Relaxed structures: Zr2V3W

One point defect at a time was put into Zr2V3W: Zr-on-V antisite; Zr vacancy. The perfect cell has 24 atoms. Its lattice was held, and the atoms relaxed.

A neutral Zr-on-V antisite in Zr2V3W (R-3m), 24-atom cell, relaxed in r2SCAN:
{"group": "C2/m", "cell": {"a": 10.305, "b": 10.668, "c": 7.416, "beta": 92.86}, "sites": [["V", "2b", 0, 0.5, 0], ["V", "4f", 0.25, 0.25, 0.5], ["V", "8j", 0.1251, 0.3752, 0.7469], ["V", "8j", 0.1327, 0.1279, 0.7405], ["W", "4h", 0, 0.2511, 0.5], ["W", "4i", 0.2402, 0.5, 0.0006], ["Zr", "2a", 0, 0, 0], ["Zr", "4i", 0.123, 0.5, 0.3752], ["Zr", "4i", 0.1262, 0, 0.3798], ["Zr", "8j", 0.1267, 0.2529, 0.1272]]}

A neutral Zr-on-V antisite in Zr2V3W (R-3m), 24-atom cell, relaxed in PBEsol:
{"group": "C2/m", "cell": {"a": 10.283, "b": 10.487, "c": 7.344, "beta": 91.61}, "sites": [["V", "2b", 0, 0.5, 0], ["V", "4f", 0.25, 0.25, 0.5], ["V", "8j", 0.1249, 0.375, 0.7477], ["V", "8j", 0.1326, 0.128, 0.7408], ["W", "4h", 0, 0.251, 0.5], ["W", "4i", 0.2405, 0.5, 0.0006], ["Zr", "2a", 0, 0, 0], ["Zr", "4i", 0.1233, 0.5, 0.3758], ["Zr", "4i", 0.1266, 0, 0.3795], ["Zr", "8j", 0.1263, 0.2525, 0.1268]]}

A neutral Zr vacancy in Zr2V3W (R-3m), 24-atom cell, relaxed in r2SCAN:
{"group": "R3m", "cell": {"a": 10.668, "c": 12.392}, "sites": [["V", "9b", 0.0853, 0.1705, 0.1602], ["V", "9b", 0.1656, 0.0828, 0.8335], ["V", "18c", 0.0023, 0.2622, 0.503], ["W", "3a", 0, 0, 0.0005], ["W", "9b", 0.1708, 0.3415, 0.3338], ["Zr", "3a", 0, 0, 0.6162], ["Zr", "9b", 0.0006, 0.5003, 0.3746], ["Zr", "9b", 0.1678, 0.3356, 0.9613]]}

A neutral Zr vacancy in Zr2V3W (R-3m), 24-atom cell, relaxed in PBEsol:
{"group": "R3m", "cell": {"a": 10.487, "c": 12.467}, "sites": [["V", "9b", 0.085, 0.17, 0.1604], ["V", "9b", 0.1663, 0.0831, 0.8332], ["V", "18c", 0.0016, 0.2592, 0.503], ["W", "3a", 0, 0, 0.9996], ["W", "9b", 0.1689, 0.3377, 0.3341], ["Zr", "3a", 0, 0, 0.6188], ["Zr", "9b", 0.0009, 0.5004, 0.3748], ["Zr", "9b", 0.1685, 0.3369, 0.9604]]}
